Relaxed structures: InSn

The crystal structure of InSn was changed from Cmme to CsCl type or NiAs type. The composition was held, and the atoms and the lattice relaxed within each structure's symmetry.

InSn (Pm-3m), relaxed in PBE (VASP):
{"group": "Pm-3m", "cell": {"a": 3.82}, "sites": [["In", "1a", 0, 0, 0], ["Sn", "1b", 0.5, 0.5, 0.5]]}

InSn (P63/mmc), relaxed in PBE (VASP):
{"group": "P6_3/mmc", "cell": {"a": 4.674, "c": 6.386}, "sites": [["In", "2a", 0, 0, 0], ["Sn", "2c", "1/3", "2/3", 0.25]]}
